Relaxed structures: PtTeSe4

Sheets with different numbers of (100) layers were taken from layered PtTeSe4, stacked as in the bulk. Indices refer to the conventional cell of the ordered crystal (C2/m). Each sheet stands free in vacuum, and its atoms and in-plane lattice relaxed.

PtTeSe4 (C2/m), relaxed in LDA (SIESTA):
{"group": "C2/m", "cell": {"a": 11.95, "b": 3.808, "c": 7.043, "beta": 121.77}, "sites": [["Pt", "2a", 0, 0, 0], ["Se", "4i", 0.1349, 0.5, 0.2632], ["Se", "4i", 0.15, 0, 0.8411], ["Te", "2d", 0, 0.5, 0.5]]}

A sheet of PtTeSe4 (C2/m), 1 layer, relaxed in rVV10 (our DFT code):
6
Lattice="3.8657 0 0 0 6.6883 0 0 0 16.127" pbc="T T F"
Se 0 2.016 6.451
Se 1.933 5.793 6.598
Pt 0 0 8.063
Te 1.933 3.344 8.063
Se 1.933 0.895 9.529
Se 0 4.673 9.676

A sheet of PtTeSe4 (C2/m), 1 layer, relaxed in r2SCAN+D3(BJ) (our DFT code):
6
Lattice="3.7889 0 0 0 6.5281 0 0 0 16.127" pbc="T T F"
Se 0 1.976 6.476
Se 1.894 5.653 6.621
Pt 0 0 8.063
Te 1.894 3.264 8.063
Se 1.894 0.875 9.505
Se 0 4.552 9.651

A sheet of PtTeSe4 (C2/m), 1 layer, relaxed in LDA (SIESTA):
6
Lattice="3.7742 0 0 0 6.4898 0 0 0 16.127" pbc="T T F"
Se 0 1.954 6.454
Se 1.887 5.63 6.601
Pt 0 0 8.063
Te 1.887 3.245 8.063
Se 1.887 0.86 9.526
Se 0 4.536 9.673

A sheet of PtTeSe4 (C2/m), 2 layers, relaxed in rVV10 (our DFT code):
12
Lattice="3.8806 0 0 0 6.7714 0 0 0 21.4147" pbc="T T F"
Se 0 2.117 6.233
Se 1.94 6.009 6.429
Te 1.94 3.496 7.807
Pt 0 0.123 7.893
Se 1.94 1.082 9.335
Se 0 4.821 9.435
Se 1.94 5.67 11.979
Se 0 2.637 12.08
Pt 1.94 3.596 13.522
Te 0 0.223 13.608
Se 0 4.481 14.985
Se 1.94 1.602 15.181

A sheet of PtTeSe4 (C2/m), 2 layers, relaxed in r2SCAN+D3(BJ) (our DFT code):
12
Lattice="3.7917 0 0 0 6.5491 0 0 0 21.4147" pbc="T T F"
Se 0 2.111 6.139
Se 1.896 5.816 6.315
Te 1.896 3.407 7.717
Pt 0 0.14 7.754
Se 1.896 1.036 9.193
Se 0 4.693 9.305
Se 1.896 5.453 12.109
Se 0 2.56 12.221
Te 0 0.19 13.698
Pt 1.896 3.457 13.661
Se 0 4.33 15.1
Se 1.896 1.486 15.276

A sheet of PtTeSe4 (C2/m), 2 layers, relaxed in LDA (SIESTA):
12
Lattice="3.7928 0 0 0 6.631 0 0 0 21.4147" pbc="T T F"
Se 0 2.028 6.387
Se 1.896 5.889 6.6
Te 1.896 3.408 7.931
Pt 0 0.11 8.057
Se 1.896 1.064 9.475
Se 0 4.703 9.563
Se 0 2.578 11.94
Se 1.896 5.57 11.852
Pt 1.896 3.531 13.358
Te 0 0.234 13.484
Se 0 4.384 14.814
Se 1.896 1.614 15.028

A sheet of PtTeSe4 (C2/m), 3 layers, relaxed in rVV10 (our DFT code):
18
Lattice="3.8848 0 0 0 6.8123 0 0 0 26.7024" pbc="T T F"
Se 0 2.222 6.059
Se 1.942 6.151 6.257
Te 1.942 3.62 7.619
Pt 0 0.229 7.717
Se 1.942 1.2 9.151
Se 0 4.953 9.243
Se 1.942 5.795 11.747
Se 0 2.794 11.906
Te 0 0.335 13.351
Pt 1.942 3.741 13.351
Se 0 4.689 14.797
Se 1.942 1.688 14.956
Se 0 2.53 17.459
Se 1.942 6.283 17.551
Pt 0 0.442 18.986
Te 1.942 3.863 19.083
Se 1.942 1.332 20.445
Se 0 5.261 20.643

A sheet of PtTeSe4 (C2/m), 3 layers, relaxed in r2SCAN+D3(BJ) (our DFT code):
18
Lattice="3.792 0 0 0 6.5589 0 0 0 26.7024" pbc="T T F"
Se 0 2.237 5.807
Se 1.896 5.952 5.982
Pt 0 0.266 7.421
Te 1.896 3.538 7.383
Se 1.896 1.167 8.858
Se 0 4.826 8.97
Se 1.896 5.592 11.77
Se 0 2.709 11.913
Te 0 0.323 13.351
Pt 1.896 3.602 13.351
Se 0 4.496 14.789
Se 1.896 1.612 14.933
Se 0 2.379 17.732
Se 1.896 6.038 17.844
Pt 0 0.379 19.282
Te 1.896 3.667 19.32
Se 1.896 1.253 20.72
Se 0 4.967 20.895

A sheet of PtTeSe4 (C2/m), 3 layers, relaxed in LDA (SIESTA):
18
Lattice="3.7938 0 0 0 6.714 0 0 0 26.7024" pbc="T T F"
Se 0 2.084 6.388
Se 1.897 6.018 6.601
Te 1.897 3.502 7.904
Pt 0 0.168 8.05
Se 1.897 1.142 9.456
Se 0 4.821 9.525
Se 1.897 5.697 11.76
Se 0 2.742 11.931
Te 0 0.33 13.351
Pt 1.897 3.687 13.351
Se 0 4.632 14.771
Se 1.897 1.678 14.942
Se 0 2.554 17.178
Se 1.897 6.233 17.247
Pt 0 0.493 18.652
Te 1.897 3.873 18.799
Se 1.897 1.357 20.101
Se 0 5.291 20.315
